Computed properties of Ta3V7Ge6 (P-62m)

The starting structure is that of Ta3V7Si6 (P-62m), with Si replaced by Ge.

How was it computed?
Quantum ESPRESSO relaxed the cell in PBEsol, with GBRV 1.5 ultrasoft PBEsol pseudopotentials, cutoffs of 50 Ry for the orbitals and 400 Ry for the density, and Gaussian smearing of 0.1 eV. That geometry also served for r2SCAN (VASP). A copy was also relaxed with the machine-learned potential SevenNet-0.

Computing times, on virtual CPUs of a shared server
Method | k-points | One run
PBEsol (Quantum ESPRESSO) | 5×5×6 | 3.8 min on 8 CPUs
r2SCAN (VASP) | 5×5×6 | not given
SevenNet-0 | n/a | under 1 s on 1 CPU
One run is the wall time to compute the 16-atom cell from scratch, at fixed geometry with those k-points, plus any analysis of its bands, orbitals and charges, which differs between methods.

The density of states is a broadened average over interpolated bands, and can be 20% or more from the value at the Fermi level itself.

Where are the atoms?
The crystal is hexagonal (P-62m). Its primitive cell in extended XYZ format, in Å:
16
Lattice="0 -3.6714 6.359 0 7.3427 0 -4.9269 0 0" pbc="T T T"
V -3.666 3.671 2.12
V -3.666 0 4.239
V -1.261 0 4.239
V -1.261 3.671 2.12
V -2.463 -2.688 4.657
V -2.463 5.377 0
V -2.463 0.983 1.702
Ge -2.463 -1.405 2.434
Ge -2.463 2.811 0
Ge -2.463 2.266 3.925
Ge 0 -2.171 3.76
Ge 0 4.341 0
Ge 0 1.501 2.599
Ta 0 -0.819 1.419
Ta 0 1.639 0
Ta 0 2.852 4.94

What does the calculation predict?
Property | PBEsol | SevenNet-0 | r2SCAN
Formation energy (eV/atom) | −0.425 | −0.382 | n/a
Volume per atom (Å³) | 14.38 | 14.84 | n/a
Bulk modulus (GPa) | n/a | 177 | n/a
Density of states within 0.4 eV of E_F (states/eV per atom) | 0.73 | n/a | 0.62

It has no band gap in PBEsol, and the states at the Fermi level are mainly V d.

What is known of its stability?
At 0 K, SevenNet-0 finds no imaginary vibration in a supercell of 32 atoms.